Tetragonal NaAgS from first principles

NaAgS was built from NaLiS (P4/nmm) by replacing Li by Ag.

Method
Structure relaxed by HSE06 in the program VASP. Also run on that structure: r2SCAN+D3(BJ) (GPAW). Relaxed separately: r2SCAN (VASP) and the machine-learned potential PET-OMAD-S.

Computing times, on virtual CPUs of a shared AMD EPYC server
Method | k-points | One run
HSE06 (VASP) | 4×4×3 | not given
r2SCAN (VASP) | 6×6×4 | not given
r2SCAN+D3(BJ) (GPAW) | 6×6×4 | 3.4 min on 2 CPUs
mBEEF (VASP) | 6×6×4 | not given
B3PW91 (VASP) | 3×3×2 | not given
PET-OMAD-S | n/a | under 1 s on 1 CPU
One run is the wall time to compute the 6-atom cell from scratch, at fixed geometry with those k-points, plus any analysis of its bands, orbitals and charges, which differs between methods. Semilocal runs correct the energies, forces and stresses of HSE06 (VASP) for a coarse k-mesh, and a single run's time leaves them out.

The formation energy's elemental references include the S8 molecule. The HSE06 k-mesh is coarse, which can put its gap about 0.05 eV off.

Structure
The crystal is tetragonal (P4/nmm). Its primitive cell in POSCAR format:
NaAgS
1.0
4.1382 0 0
0 4.1382 0
0 0 7.0021
Ag Na S
2 2 2
Direct
0 0 0
0.5 0.5 0
0.5 0 0.3494
0 0.5 0.6506
0.5 0 0.7525
0 0.5 0.2475

Properties
Property | Method and value
Band gap (eV) | HSE06 gives 1.28, r2SCAN gives 0.78, r2SCAN+D3(BJ) gives 0.71
Formation energy (eV/atom) | HSE06 gives −0.670, r2SCAN gives −0.735, PET-OMAD-S gives −0.594
Volume per atom (Å³) | HSE06 gives 19.98, r2SCAN gives 19.61, PET-OMAD-S gives 19.17
Bulk modulus (GPa) | PET-OMAD-S gives 46
Harmonic-mean electron mass (m_e) | r2SCAN gives 0.176
Harmonic-mean hole mass (m_e) | r2SCAN gives 0.44
Shear modulus (GPa) | PET-OMAD-S gives 22
Debye temperature from elasticity (K) | PET-OMAD-S gives 266
Highest TO phonon at Γ (cm⁻¹) | PET-OMAD-S gives 243

In HSE06 the gap is direct; the valence edge is mainly S p and Ag d; the conduction edge is mainly Ag s, S s and Na s. All-electron WC in the program Elk disagrees on the band gap, giving 0.19 eV. Local-orbital PBEsol+D3(BJ) in the program GPAW disagrees on the band gap, giving 0.20 eV.

Stability
At 0 K, PBEsol in the program VASP finds no imaginary vibration at the zone centre.